Relaxed structures: TiNbRu2

One point defect at a time was put into TiNbRu2: Ti vacancy; Ru-on-Ti antisite. The perfect cell has 32 atoms. Its lattice was held, and the atoms relaxed.

A neutral Ti vacancy in TiNbRu2 (P4/mmm), 32-atom cell, relaxed in PBE (VASP):
{"group": "I4/mmm", "cell": {"a": 8.74, "c": 12.762}, "sites": [["Nb", "4d", 0, 0.5, 0.25], ["Nb", "4e", 0, 0, 0.2448], ["Nb", "8f", 0.25, 0.25, 0.25], ["Ru", "16n", 0, 0.2479, 0.3808], ["Ru", "16n", 0, 0.2504, 0.121], ["Ti", "2b", 0, 0, 0.5], ["Ti", "4c", 0, 0.5, 0], ["Ti", "8h", 0.2428, 0.2428, 0]]}

A neutral Ru-on-Ti antisite in TiNbRu2 (P4/mmm), 32-atom cell, relaxed in PBE (VASP):
{"group": "I4/mmm", "cell": {"a": 8.74, "c": 12.762}, "sites": [["Nb", "4d", 0, 0.5, 0.25], ["Nb", "4e", 0, 0, 0.2397], ["Nb", "8f", 0.25, 0.25, 0.25], ["Ru", "2a", 0, 0, 0], ["Ru", "16n", 0, 0.2465, 0.3806], ["Ru", "16n", 0, 0.261, 0.122], ["Ti", "2b", 0, 0, 0.5], ["Ti", "4c", 0, 0.5, 0], ["Ti", "8h", 0.2424, 0.2424, 0]]}
